Relaxed structures: InAl3Sb4

In InAl3Sb4, a fraction x of the Al atoms was replaced by Ga. Every composition used one cell of 8 atoms with 3 of these sites, and the atoms and the lattice relaxed.

InAl3Sb4 (I-42m), relaxed in LDA (SIESTA):
{"group": "I-42m", "cell": {"a": 6.205, "c": 12.4}, "sites": [["Al", "2a", 0, 0, 0], ["Al", "4d", 0, 0.5, 0.25], ["In", "2b", 0, 0, 0.5], ["Sb", "8i", 0.2398, 0.2398, 0.8709]]}

InAl2GaSb4 (I-4), relaxed in mBEEF (VASP):
{"group": "I-4", "cell": {"a": 6.25, "c": 12.52}, "sites": [["Al", "2a", 0, 0, 0], ["Al", "2d", 0, 0.5, 0.75], ["Ga", "2c", 0, 0.5, 0.25], ["In", "2b", 0, 0, 0.5], ["Sb", "8g", 0.2395, 0.7592, 0.1291]]}

InAl2GaSb4 (I-4), relaxed in LDA (SIESTA):
{"group": "I-4", "cell": {"a": 6.193, "c": 12.391}, "sites": [["Al", "2a", 0, 0, 0], ["Al", "2d", 0, 0.5, 0.75], ["Ga", "2c", 0, 0.5, 0.25], ["In", "2b", 0, 0, 0.5], ["Sb", "8g", 0.2391, 0.759, 0.1293]]}

InGa3Sb4 (I-42m), relaxed in r2SCAN (our DFT code):
{"group": "I-42m", "cell": {"a": 6.241, "c": 12.462}, "sites": [["Ga", "2a", 0, 0, 0], ["Ga", "4d", 0, 0.5, 0.25], ["In", "2b", 0, 0, 0.5], ["Sb", "8i", 0.2388, 0.2388, 0.8708]]}

InGa3Sb4 (I-42m), relaxed in PBEsol (our DFT code):
{"group": "I-42m", "cell": {"a": 6.215, "c": 12.417}, "sites": [["Ga", "2a", 0, 0, 0], ["Ga", "4d", 0, 0.5, 0.25], ["In", "2b", 0, 0, 0.5], ["Sb", "8i", 0.2389, 0.2389, 0.8708]]}

InGa3Sb4 (I-42m), relaxed in mBEEF (VASP):
{"group": "I-42m", "cell": {"a": 6.239, "c": 12.495}, "sites": [["Ga", "2a", 0, 0, 0], ["Ga", "4d", 0, 0.5, 0.25], ["In", "2b", 0, 0, 0.5], ["Sb", "8i", 0.2395, 0.2395, 0.871]]}

InGa3Sb4 (I-42m), relaxed in LDA (SIESTA):
{"group": "I-42m", "cell": {"a": 6.179, "c": 12.345}, "sites": [["Ga", "2a", 0, 0, 0], ["Ga", "4d", 0, 0.5, 0.25], ["In", "2b", 0, 0, 0.5], ["Sb", "8i", 0.2393, 0.2393, 0.8709]]}
